CuBNO (Pmc21)

CuBNO was built from MnBNO (Pmc21) by replacing Mn by Cu.

VASP relaxed the cell in PBEsol, with PBE PAW potentials (B, N, O, Cu), a 520 eV cutoff, Gaussian smearing of 0.1 eV. That geometry also served for r2SCAN (VASP) and r2SCAN-L (VASP). A copy was also relaxed with the machine-learned potential MACE-MPA-0.

Computing times, on virtual CPUs of a shared Intel Xeon server
Method | k-points | One run
PBEsol (VASP) | 15×7×10 | not given
r2SCAN (VASP) | 15×7×10 | not given
r2SCAN-L (VASP) | 15×7×10 | not given
HSE06 (VASP) | 8×4×5 | not given
MACE-MPA-0 | n/a | under 1 s on 1 CPU
PBEsol+DMFT (w2dynamics) | 16×10×8 | 10 min on 8 CPUs
One run is the wall time to compute the 8-atom cell from scratch, at fixed geometry with those k-points, plus any analysis of its bands, orbitals and charges, which differs between methods. DMFT's k-points and times are for primitive cells, which can have fewer atoms, and one run covers its bands and all the iterations of its loop.

r2SCAN-L is an orbital-free form of r2SCAN, which takes the density's Laplacian in place of the kinetic energy density. r2SCAN-L typically makes a semiconductor's gap 0.8 eV too narrow. The density of states is a broadened average over interpolated bands, and can be 20% or more from the value at the Fermi level itself. Bulk CuBNO was computed with parallel spins. At its relaxed geometry under PBEsol, the lower of two antiparallel starts ends about 35 meV per magnetic atom higher, and no other order was tried.

The crystal is orthorhombic, Pmc21 (No. 26), with a = 2.656 Å, b = 5.486 Å, c = 4.363 Å. Its sites are B 2b (1/2, 0.637, 0.019); N 2a (0, 0.225, 0.442); O 2b (1/2, 0.601, 0.361); Cu 2a (0, 0.120, 0.015).

Band gap (eV): PBEsol gives 0.00, r2SCAN gives 0.15, r2SCAN-L gives 0.00
Formation energy (eV/atom): PBEsol gives −0.894
Spin moment per atom (μB): PBEsol gives 0.23, r2SCAN gives 0.25, r2SCAN-L gives 0.25
Volume per atom (Å³): PBEsol gives 7.95, MACE-MPA-0 gives 8.21
Bulk modulus (GPa): MACE-MPA-0 gives 187
Density of states at E_F (states/eV per atom): PBEsol gives 0.24, r2SCAN-L gives 0.07

It has no band gap in PBEsol, and the states at the Fermi level are mainly Cu d and N p. Dynamical mean-field theory (PBEsol+DMFT in w2dynamics; U = 9.4 eV and J = 0.98 eV on Cu d; a static U of 6 eV on N p and 8 eV on O p) describes the paramagnet at 600 K. Such results depend on U and J, and some true Mott insulators stay metals. The paramagnet is a Fermi liquid. It has a mass enhancement of 1.0 and no large unscreened d moment.

At 0 K, MACE-MPA-0 finds no imaginary vibration at the zone centre.